Relaxed structures: TaVO5

In TaVO5, every O atom was replaced by S or Se. Each began in the structure of TaVO5, and the atoms and the lattice relaxed within its symmetry.

TaVO5 (Pmm2), unstable to distortion according to a learned potential, relaxed in LDA (VASP):
{"group": "Pmm2", "cell": {"a": 3.688, "b": 6.887, "c": 6.037}, "sites": [["O", "1a", 0, 0, 0.1033], ["O", "1b", 0, 0.5, 0.9067], ["O", "1c", 0.5, 0, 0.4789], ["O", "1d", 0.5, 0.5, 0.6031], ["O", "2g", 0, 0.1893, 0.7018], ["O", "2g", 0, 0.2946, 0.3212], ["O", "2h", 0.5, 0.2505, 0.0048], ["Ta", "1a", 0, 0, 0.4301], ["Ta", "1b", 0, 0.5, 0.5383], ["V", "2g", 0, 0.2481, 0.979]]}
